Crystal record: MgTaPt6 (P4/mmm)

This crystal was built from MgTaPd6 (P4/mmm) by replacing Pd by Pt.

How was it computed?
Structure relaxed by PBEsol in our DFT code. Relaxed separately: the hybrid HSE06 (our DFT code), the machine-learned potential SevenNet-0 and BLYP (VASP).

Computing times, on virtual CPUs of a shared AMD EPYC server
Method | k-points | One run
PBEsol (our DFT code) | 10×10×5 | 34 s on 1 CPU
BLYP (VASP) | 10×10×5 | not given
r2SCAN (our DFT code) | 10×10×5 | 29 s on 1 CPU
HSE06 (our DFT code) | 8×8×4 | 47 s on 6 CPUs
SevenNet-0 | n/a | under 1 s on 1 CPU
One run is the wall time to compute the 8-atom cell from scratch, at fixed geometry with those k-points, plus any analysis of its bands, orbitals and charges, which differs between methods.

HSE06 tends to make a metal's bands too wide and its moments too large, so a GGA is often nearer to measurement. The density of states is a broadened average over interpolated bands, and can be 20% or more from the value at the Fermi level itself.

What does the calculation predict?
Formation energy (eV/atom): PBEsol gives −0.730, HSE06 gives −0.866, SevenNet-0 gives −0.683, BLYP gives −0.738
Volume per atom (Å³): PBEsol gives 15.16, HSE06 gives 15.27, SevenNet-0 gives 15.82, BLYP gives 16.65
Bulk modulus (GPa): PBEsol gives 246, HSE06 gives 238, SevenNet-0 gives 191
Density of states at E_F (states/eV per atom): PBEsol gives 0.51, HSE06 gives 0.36, BLYP gives 0.54
Shear modulus (GPa): PBEsol gives 113, HSE06 gives 102, SevenNet-0 gives 49
Debye temperature from elasticity (K): PBEsol gives 330, HSE06 gives 313, SevenNet-0 gives 221
Highest phonon at Γ (cm⁻¹): PBEsol gives 285, HSE06 gives 279, SevenNet-0 gives 240

It has no band gap in PBEsol, and the states at the Fermi level are mainly Pt d. It has none in HSE06 either.

What is known of its stability?
At 0 K, PBEsol finds no imaginary vibration at the zone centre.

Where are the atoms?
The crystal is tetragonal, P4/mmm (No. 123), with a = 3.940 Å, c = 7.814 Å. Its sites are Mg 1a (0, 0, 0); Pt 1c (1/2, 1/2, 0), 1d (1/2, 1/2, 1/2), 4i (0, 1/2, 0.255); Ta 1b (0, 0, 1/2).